Relaxed structures: Nb

In pure Nb, every Nb atom was replaced by Mo or W. Each began in the structure of Nb, and the atoms and the lattice relaxed within its symmetry.

Nb (Cccm), relaxed in SOGGA (VASP):
{"group": "Cccm", "cell": {"a": 2.86, "b": 5.198, "c": 14.34}, "sites": [["Nb", "4c", 0, 0, 0], ["Nb", "8k", 0.25, 0.25, 0.3355]]}

Mo (Cccm), unstable to distortion according to a learned potential, relaxed in r2SCAN (our DFT code):
{"group": "Cccm", "cell": {"a": 2.688, "b": 5.19, "c": 13.787}, "sites": [["Mo", "4c", 0, 0, 0], ["Mo", "8k", 0.25, 0.25, 0.3378]]}

Mo (Cccm), unstable to distortion according to a learned potential, relaxed in PBEsol (our DFT code):
{"group": "Cccm", "cell": {"a": 2.682, "b": 5.13, "c": 13.693}, "sites": [["Mo", "4c", 0, 0, 0], ["Mo", "8k", 0.25, 0.25, 0.3375]]}

Mo (Cccm), unstable to distortion according to a learned potential, relaxed in SOGGA (VASP):
{"group": "Cccm", "cell": {"a": 2.685, "b": 5.105, "c": 13.661}, "sites": [["Mo", "4c", 0, 0, 0], ["Mo", "8k", 0.25, 0.25, 0.3373]]}

Mo (Cccm), unstable to distortion according to a learned potential, relaxed in HSE06 (our DFT code):
{"group": "Cccm", "cell": {"a": 2.661, "b": 5.196, "c": 13.721}, "sites": [["Mo", "4c", 0, 0, 0], ["Mo", "8k", 0.25, 0.25, 0.3384]]}

W (Cccm), unstable to distortion according to a learned potential, relaxed in SOGGA (VASP):
{"group": "Cccm", "cell": {"a": 2.74, "b": 5.063, "c": 13.857}, "sites": [["W", "4c", 0, 0, 0], ["W", "8k", 0.25, 0.25, 0.3361]]}
